Crystal record: Zr8Ir5RhCo2 (Cm)

Zr8Ir5RhCo2 was derived from Zr4Rh3Co (Pm) by replacing 83.3% of the Rh by Ir in an ordered pattern.

Method
Structure relaxed by r2SCAN in our DFT code. Also run on that structure: the hybrid HSE06 (our DFT code). Relaxed separately: PBEsol (our DFT code) and the machine-learned potential SevenNet-l3i5.

Computing times, on virtual CPUs of a shared AMD EPYC server
Method | k-points | One run
r2SCAN (our DFT code) | 6×6×6 | 3.5 min on 2 CPUs
r2SCAN (VASP) | 6×6×6 | not given
PBEsol (our DFT code) | 6×6×6 | 4.2 min on 2 CPUs
r2SCAN+rVV10 (our DFT code) | 6×6×6 | 2.4 min on 2 CPUs
HSE06 (our DFT code) | 6×6×6 | 2.3 min on 16 CPUs
HSEsol (our DFT code) | 6×6×6 | 2.4 min on 16 CPUs
SevenNet-l3i5 | n/a | under 1 s on 1 CPU
One run is the wall time to compute the 16-atom cell from scratch, at fixed geometry with those k-points, plus any analysis of its bands, orbitals and charges, which differs between methods.

The properties listed below are for a state with no moment on Co. HSE06 tends to make a metal's bands too wide and its moments too large, so a GGA is often nearer to measurement. The density of states is a broadened average over interpolated bands, and can be 20% or more from the value at the Fermi level itself.

Structure
The crystal is monoclinic (Cm). Its primitive cell in extended XYZ format, in Å:
16
Lattice="-5.3121 -4.3996 -0.0076 5.3121 -4.3996 0.0076 -0.1104 4.3996 6.0949" pbc="T T T"
Co -2.876 -4.404 0.761
Co 2.436 -4.395 0.769
Zr -5.284 -4.404 0.003
Zr 0.029 -4.396 0.01
Zr -1.277 -4.411 2.987
Zr -1.277 0.011 2.987
Zr -2.809 -2.2 5.178
Zr 2.515 -2.2 5.179
Zr -3.858 -2.2 2.082
Zr 1.445 -2.2 2.09
Ir 1.535 -0.009 3.802
Ir 1.535 -4.391 3.802
Ir -0.275 2.2 4.39
Ir -1.121 -2.2 1.303
Ir -1.114 -6.599 1.283
Rh -0.299 -2.2 4.38

Properties
Method | Formation energy (eV/atom) | Volume per atom (Å³) | Bulk modulus (GPa) | Density of states within 0.4 eV of E_F (states/eV per atom)
r2SCAN | −0.762 | 17.81 | n/a | 0.63
HSE06 | n/a | n/a | n/a | 0.46
PBEsol | −0.716 | 17.39 | n/a | 0.67
SevenNet-l3i5 | −0.725 | 18.11 | 148 | n/a

It has no band gap in r2SCAN. It has none in HSE06 or HSEsol either.

Stability
At 0 K, PBEsol finds no imaginary vibration at the zone centre. Its r2SCAN energy of mixing from Zr4Rh3Co and Zr4Ir3Co in the Pm structure is −7 meV/atom.